Crystal record: CsCuBi2S4 (Cmcm)

The starting structure is Crystallography Open Database 1526378.

Method
The geometry is from r2SCAN (our DFT code, 500 eV cutoff) under symmetry constraints. Values from PBEsol (our DFT code), the machine-learned potential PET-OMat-S and the hybrid HSE06 (our DFT code) follow a separate relaxation.

Computing times, on virtual CPUs of a shared AMD EPYC server
Method | k-points | One run
r2SCAN (our DFT code) | 7×7×2 | 1.7 min on 2 CPUs
r2SCAN (VASP) | 7×7×2 | not given
PBEsol (our DFT code) | 7×7×2 | 67 s on 2 CPUs
r2SCAN+rVV10 (our DFT code) | 7×7×2 | 1.7 min on 2 CPUs
DD-RSH-CAM (our DFT code) | 4×4×1 | 90 s on 2 CPUs
HSE06 (our DFT code) | 3×3×1 | 98 s on 1 CPU
HSE06 (VASP) | 3×3×1 | not given
PET-OMat-S | n/a | under 1 s on 1 CPU
One run is the wall time to compute the 16-atom cell from scratch, at fixed geometry with those k-points, plus any analysis of its bands, orbitals and charges, which differs between methods. One run of DD-RSH-CAM (our DFT code) leaves out the run for its permittivity. Semilocal runs correct the energies, forces and stresses of HSE06 (our DFT code) and HSE06 (VASP) for a coarse k-mesh, and a single run's time leaves them out.

The formation energy's elemental references include the S8 molecule.

Properties
Property | Method and value
Formation energy (eV/atom) | r2SCAN gives −0.667, PBEsol gives −0.596, PET-OMat-S gives −0.545, HSE06 gives −0.593
Bulk modulus (GPa) | PBEsol gives 48, PET-OMat-S gives 41
Shear modulus (GPa) | PBEsol gives 21, PET-OMat-S gives 18

Stability
At 0 K, PBEsol finds no imaginary vibration at the zone centre, though PET-OMat-S finds it unstable, with imaginary vibration at the zone centre (down to 69i cm⁻¹).

Structure
Orthorhombic, Cmcm (No. 63), with a = 4.081 Å, b = 14.211 Å, c = 14.451 Å
S 4a (0, 0, 0), 8f (0, 0.2571, 0.1075), 4c (0, 0.5933, 1/4)
Cu 4c (0, 0.1628, 1/4)
Cs 4c (0, 0.1021, 3/4)
Bi 8f (0, 0.6348, 0.0565)

Bi has 6 S at 2.78 to 2.92 Å.